Hexagonal Co2IrNiAs2 from first principles

This crystal was modelled from Co2PtNiAs2 (P-62m; itself made from CoNiAs by substitution) by replacing Pt by Ir.

Structure relaxed by PBE in the program VASP. Relaxed separately: the machine-learned potential PET-OMat-S.

Computing times, on virtual CPUs of a shared server
Method | k-points | One run
PBE (VASP) | 6×6×5 | 2.6 min on 12 CPUs
PET-OMat-S | n/a | under 1 s on 1 CPU
One run is the wall time to compute the 18-atom cell from scratch, at fixed geometry with those k-points, plus any analysis of its bands, orbitals and charges, which differs between methods.

The density of states is a broadened average over interpolated bands, and can be 20% or more from the value at the Fermi level itself. The orbitals' densities at the program's own Fermi level add up to more than the PBE density of states. Two such values in three are over 10% too low, and some by half. Bulk Co2IrNiAs2 was computed with parallel spins. At its relaxed geometry under PBE, one antiparallel start ends within 15 meV per magnetic atom, so the true order is left open.

The crystal is hexagonal (P-62m). Its primitive cell in fractional coordinates:
a, b, c = 6.424, 6.424, 6.631 Å; α, β, γ = 90°, 90°, 120°
Co 0.3797 0.3797 0.2169
Co 0.6203 0 0.2169
Co 0 0.6203 0.2169
Co 0.3797 0.3797 0.7831
Co 0.6203 0 0.7831
Co 0 0.6203 0.7831
Ni 0.7207 0.7207 0
Ni 0.2793 0 0
Ni 0 0.2793 0
As 0.6667 0.3333 0
As 0.3333 0.6667 0
As 0 0 0.2306
As 0.6667 0.3333 0.5
As 0.3333 0.6667 0.5
As 0 0 0.7694
Ir 0.7289 0.7289 0.5
Ir 0.2711 0 0.5
Ir 0 0.2711 0.5

Property | Method and value
Formation energy (eV/atom) | PBE gives −0.035, PET-OMat-S gives −0.043
Spin moment per atom (μB) | PBE gives 0.16
Volume per atom (Å³) | PBE gives 13.17, PET-OMat-S gives 13.12
Density of states within 0.4 eV of E_F (states/eV per atom) | PBE gives 0.88

It has no band gap in PBE, and the states at the Fermi level are mainly Co d.

At 0 K, PET-OMat-S finds it unstable, with imaginary vibration at the zone centre (down to 30i cm⁻¹).